Relaxed structures: B2O3

The crystal structure of B2O3 was changed from P3121 to Cmc21 or P31. The composition was held, and the atoms and the lattice relaxed within each structure's symmetry.

B2O3 (P3121), started as P3121, relaxed in SCAN (VASP):
{"group": "P3_121", "cell": {"a": 4.335, "c": 8.302}, "sites": [["B", "6c", 0.1632, 0.3959, 0.8916], ["O", "3a", 0, 0.8437, "2/3"], ["O", "6c", 0.1478, 0.5494, 0.4617]]}

B2O3 (P3121), started as P3121, relaxed in PBEsol+D3(BJ) (SIESTA):
{"group": "P3_121", "cell": {"a": 4.298, "c": 7.953}, "sites": [["B", "6c", 0.1463, 0.3956, 0.8946], ["O", "3a", 0, 0.8618, "2/3"], ["O", "6c", 0.1759, 0.568, 0.4566]]}

B2O3 (Cmc21), relaxed in SCAN (VASP):
{"group": "Cmc2_1", "cell": {"a": 7.808, "b": 4.612, "c": 4.129}, "sites": [["B", "8b", 0.1651, 0.1594, 0.9323], ["O", "4a", 0, 0.2445, 0.9989], ["O", "8b", 0.2096, 0.13, 0.582]]}
